Relaxed structures: MgZnO2

Biaxial strain was applied to MgZnO2 in the (0001) plane. Positive strain is tensile. The atoms and the rest of the lattice relaxed, so that the only stress is the imposed one.

MgZnO2 (P3m1), -2% biaxial strain in the (0001) plane, relaxed in LDA (VASP):
{"group": "P3m1", "cell": {"a": 3.163, "c": 15.595}, "sites": [["Mg", "1a", 0, 0, 0.1673], ["Mg", "1a", 0, 0, 0.4999], ["Mg", "1b", "1/3", "2/3", 0.3337], ["O", "1a", 0, 0, 0.0419], ["O", "1a", 0, 0, 0.3748], ["O", "1a", 0, 0, 0.7064], ["O", "1b", "1/3", "2/3", 0.2085], ["O", "1b", "1/3", "2/3", 0.5391], ["O", "1b", "1/3", "2/3", 0.8737], ["Zn", "1a", 0, 0, 0.8315], ["Zn", "1b", "1/3", "2/3", 0.6639], ["Zn", "1b", "1/3", "2/3", 0.9988]]}

MgZnO2 (P3m1), -1% biaxial strain in the (0001) plane, relaxed in LDA (VASP):
{"group": "P3m1", "cell": {"a": 3.195, "c": 15.433}, "sites": [["Mg", "1a", 0, 0, 0.168], ["Mg", "1a", 0, 0, 0.5008], ["Mg", "1b", "1/3", "2/3", 0.3345], ["O", "1a", 0, 0, 0.0409], ["O", "1a", 0, 0, 0.374], ["O", "1a", 0, 0, 0.7055], ["O", "1b", "1/3", "2/3", 0.2077], ["O", "1b", "1/3", "2/3", 0.5382], ["O", "1b", "1/3", "2/3", 0.8728], ["Zn", "1a", 0, 0, 0.8325], ["Zn", "1b", "1/3", "2/3", 0.6649], ["Zn", "1b", "1/3", "2/3", 0.9997]]}

MgZnO2 (P3m1), +1% biaxial strain in the (0001) plane, relaxed in LDA (VASP):
{"group": "P3m1", "cell": {"a": 3.259, "c": 15.065}, "sites": [["Mg", "1a", 0, 0, 0.1699], ["Mg", "1a", 0, 0, 0.5027], ["Mg", "1b", "1/3", "2/3", 0.3365], ["O", "1a", 0, 0, 0.0389], ["O", "1a", 0, 0, 0.3722], ["O", "1a", 0, 0, 0.7031], ["O", "1b", "1/3", "2/3", 0.2061], ["O", "1b", "1/3", "2/3", 0.5362], ["O", "1b", "1/3", "2/3", 0.8706], ["Zn", "1a", 0, 0, 0.8345], ["Zn", "1b", "1/3", "2/3", 0.0018], ["Zn", "1b", "1/3", "2/3", 0.6668]]}

MgZnO2 (P3m1), +2% biaxial strain in the (0001) plane, relaxed in LDA (VASP):
{"group": "P3m1", "cell": {"a": 3.292, "c": 14.837}, "sites": [["Mg", "1a", 0, 0, 0.1713], ["Mg", "1a", 0, 0, 0.5038], ["Mg", "1b", "1/3", "2/3", 0.3378], ["O", "1a", 0, 0, 0.0378], ["O", "1a", 0, 0, 0.3711], ["O", "1a", 0, 0, 0.7016], ["O", "1b", "1/3", "2/3", 0.2052], ["O", "1b", "1/3", "2/3", 0.5347], ["O", "1b", "1/3", "2/3", 0.8693], ["Zn", "1a", 0, 0, 0.8356], ["Zn", "1b", "1/3", "2/3", 0.0032], ["Zn", "1b", "1/3", "2/3", 0.6678]]}

MgZnO2 (P3m1), +2% biaxial strain in the (0001) plane, other dimensions held, relaxed in LDA (VASP):
{"group": "P3m1", "cell": {"a": 3.292, "c": 15.259}, "sites": [["Mg", "1a", 0, 0, 0.1694], ["Mg", "1a", 0, 0, 0.5028], ["Mg", "1b", "1/3", "2/3", 0.3363], ["O", "1a", 0, 0, 0.0387], ["O", "1a", 0, 0, 0.3727], ["O", "1a", 0, 0, 0.7035], ["O", "1b", "1/3", "2/3", 0.2062], ["O", "1b", "1/3", "2/3", 0.537], ["O", "1b", "1/3", "2/3", 0.8707], ["Zn", "1a", 0, 0, 0.8341], ["Zn", "1b", "1/3", "2/3", 0.0011], ["Zn", "1b", "1/3", "2/3", 0.6669]]}
